Crystal record: Mg3HgO4 (P2/m)

This crystal was derived from Mg3ZnO4 (P2/m; itself made from MgO by substitution) by replacing Zn by Hg.

The DFT code relaxed the cell in PBE, with the DFT code's soft PAW datasets, plane waves to 420 eV, Gaussian smearing of 0.1 eV. That geometry also served for the hybrid HSE06. A copy was also relaxed with the machine-learned potential SevenNet-0.

Computing times, on virtual CPUs of a shared Intel Xeon (Granite Rapids) server
Method | k-points | Work | Runs | Total CPU time
PBE | 7×11×4 | 5 cells of 16 atoms, relaxed, with elastic constants | 271 | 24 h
r2SCAN | 7×11×4 | 2 cells of 16 atoms, relaxed, with elastic constants | 86 | 13 h
HSE06 | 4×6×2 | 5 cells of 16 atoms, fixed geometry | 5 | 86 min
SevenNet-0 | n/a | 5 cells of 16 atoms, relaxed, some with phonons and elastic constants | 334 | 4.8 min
This crystal was computed as one of a series. A total includes any relaxation, mostly from another method's geometry, and further runs for band edges, spin states, other properties or references, whose cells and meshes can differ.

Spin-orbit coupling is left out of the properties listed below, though the crystal holds Hg.

data_Mg3HgO4
_symmetry_space_group_name_H-M 'P2/m'
_symmetry_Int_Tables_number 10
_cell_length_a 5.467
_cell_length_b 3.135
_cell_length_c 10.572
_cell_angle_alpha 90
_cell_angle_beta 99.94
_cell_angle_gamma 90
loop_
_atom_site_label
_atom_site_fract_x
_atom_site_fract_y
_atom_site_fract_z
O1 0.7614 0 0.2204
O2 0.5 0 0.5
O3 0.2206 0.5 0.2383
O4 0.5 0.5 0
O5 0 0 0
O6 0 0.5 0.5
Mg1 0.3717 0 0.1177
Mg2 0.1208 0 0.3677
Mg3 0.8743 0.5 0.1153
Hg1 0.6232 0.5 0.3612

Mg has 6 O at 2.08 to 2.29 Å; Hg has 6 O at 2.31 to 2.37 Å.

At 0 K, SevenNet-0 finds it unstable, with imaginary vibration at the zone centre (down to 79i cm⁻¹).

Band gap (eV): PBE gives 0.20, HSE06 gives 1.38
Formation energy (eV/atom): PBE gives −1.919, SevenNet-0 gives −1.989
Volume per atom (Å³): PBE gives 11.15, SevenNet-0 gives 11.13
Bulk modulus (GPa): PBE gives 135, SevenNet-0 gives 146
Shear modulus (GPa): PBE gives 57, SevenNet-0 gives 46
Debye temperature from elasticity (K): PBE gives 448, SevenNet-0 gives 405

The PBE gap is so narrow that the bands may be crossed or inverted.